Relaxed structures: Cd3In

In Cd3In, every Cd atom was replaced by Ti, Zn or Ag. Each began in the structure of Cd3In, and the atoms and the lattice relaxed within its symmetry.

Cd3In (Pm-3m), relaxed in PBEsol (VASP):
{"group": "Pm-3m", "cell": {"a": 4.446}, "sites": [["Cd", "3c", 0, 0.5, 0.5], ["In", "1a", 0, 0, 0]]}

Cd3In (Pm-3m), relaxed in rev-vdW-DF2 (Quantum ESPRESSO):
{"group": "Pm-3m", "cell": {"a": 4.503}, "sites": [["Cd", "3c", 0, 0.5, 0.5], ["In", "1a", 0, 0, 0]]}

Ti3In (Pm-3m), relaxed in PBEsol (VASP):
{"group": "Pm-3m", "cell": {"a": 4.107}, "sites": [["In", "1a", 0, 0, 0], ["Ti", "3c", 0, 0.5, 0.5]]}

Ti3In (Pm-3m), relaxed in LDA (SIESTA):
{"group": "Pm-3m", "cell": {"a": 4.071}, "sites": [["In", "1a", 0, 0, 0], ["Ti", "3c", 0, 0.5, 0.5]]}

Zn3In (Pm-3m), unstable to distortion according to a learned potential, relaxed in PBEsol (VASP):
{"group": "Pm-3m", "cell": {"a": 4.073}, "sites": [["In", "1a", 0, 0, 0], ["Zn", "3c", 0, 0.5, 0.5]]}

Zn3In (Pm-3m), unstable to distortion according to a learned potential, relaxed in LDA (SIESTA):
{"group": "Pm-3m", "cell": {"a": 3.993}, "sites": [["In", "1a", 0, 0, 0], ["Zn", "3c", 0, 0.5, 0.5]]}

Ag3In (Pm-3m), relaxed in rev-vdW-DF2 (Quantum ESPRESSO):
{"group": "Pm-3m", "cell": {"a": 4.191}, "sites": [["Ag", "3c", 0, 0.5, 0.5], ["In", "1a", 0, 0, 0]]}

Ag3In (Pm-3m), held on the lattice of Cd3In, relaxed in PBEsol (VASP):
{"group": "Pm-3m", "cell": {"a": 4.446}, "sites": [["Ag", "3c", 0, 0.5, 0.5], ["In", "1a", 0, 0, 0]]}

Ag3In (Pm-3m), held on the lattice of Cd3In, relaxed in LDA (SIESTA):
{"group": "Pm-3m", "cell": {"a": 4.372}, "sites": [["Ag", "3c", 0, 0.5, 0.5], ["In", "1a", 0, 0, 0]]}
